Relaxed structures: HfTiO4

The Ti and Hf atoms of HfTiO4 were arranged in different patterns on the sites that they share. All patterns used one cell of 12 atoms with 4 of these sites, and the atoms and the lattice relaxed.

HfTiO4 (Pmma), Pmma order with 100% unlike pairs, relaxed in PBEsol (VASP):
{"group": "Pmma", "cell": {"a": 6.192, "b": 3.875, "c": 9.245}, "sites": [["Hf", "2f", 0.25, 0.5, 0.6237], ["O", "2a", 0, 0, 0], ["O", "2d", 0, 0.5, 0.5], ["O", "2e", 0.25, 0, 0.6862], ["O", "2f", 0.25, 0.5, 0.8526], ["Ti", "2e", 0.25, 0, 0.8981]]}

HfTiO4 (Pmma), Pmma order with 0% unlike pairs, relaxed in PBEsol (VASP):
{"group": "Pmma", "cell": {"a": 3.883, "b": 6.219, "c": 9.186}, "sites": [["Hf", "2f", 0.25, 0.5, 0.3526], ["O", "2e", 0.25, 0, 0.9167], ["O", "2f", 0.25, 0.5, 0.5837], ["O", "4k", 0.25, 0.242, 0.2353], ["Ti", "2e", 0.25, 0, 0.1272]]}
